Relaxed structures: InI

Films of InI with (001) faces were cut to different thicknesses. Each has the bulk's composition, and bare surfaces. The in-plane lattice was held at the bulk's, and all atoms relaxed.

InI (Cmcm), relaxed in PBEsol (GPAW):
{"group": "Cmcm", "cell": {"a": 4.74, "b": 12.426, "c": 4.67}, "sites": [["I", "4c", 0, 0.1453, 0.75], ["In", "4c", 0, 0.4028, 0.75]]}

The (001) surface of InI (Cmcm), 7.0 Å film, relaxed in PBEsol (GPAW):
6
Lattice="4.7401 0 0 -2.37 6.2136 0 0 0 17.6905" pbc="T T F"
I 2.37 4.466 6.566
In 2.37 1.128 6.672
I 0 1.895 8.845
In 0 4.97 8.845
In 2.37 1.128 11.018
I 2.37 4.466 11.124

The (001) surface of InI (Cmcm), 9.4 Å film, relaxed in PBEsol (GPAW):
8
Lattice="4.7401 0 0 -2.37 6.2136 0 0 0 20.0358" pbc="T T F"
I 2.37 4.525 6.465
In 2.37 1.403 6.719
In 0 5.036 8.687
I 0 1.853 8.91
I 2.37 4.361 11.126
In 2.37 1.178 11.349
In 0 4.81 13.317
I 0 1.688 13.571

The (001) surface of InI (Cmcm), 11.7 Å film, relaxed in PBEsol (GPAW):
10
Lattice="4.7401 0 0 -2.37 6.2136 0 0 0 22.3811" pbc="T T F"
I 2.37 4.45 6.521
In 2.37 1.281 6.697
In 0 4.96 8.762
I 0 1.819 8.883
In 2.37 1.074 11.191
I 2.37 4.386 11.191
I 0 1.819 13.498
In 0 4.96 13.619
In 2.37 1.281 15.684
I 2.37 4.45 15.86

The (001) surface of InI (Cmcm), 14.1 Å film, relaxed in PBEsol (GPAW):
12
Lattice="4.7401 0 0 -2.37 6.2136 0 0 0 24.7264" pbc="T T F"
I 2.37 4.552 6.501
In 2.37 1.406 6.701
In 0 5.071 8.738
I 0 1.903 8.894
I 2.37 4.439 11.16
In 2.37 1.225 11.252
In 0 4.988 13.474
I 0 1.774 13.567
I 2.37 4.311 15.832
In 2.37 1.143 15.988
In 0 4.808 18.025
I 0 1.662 18.225
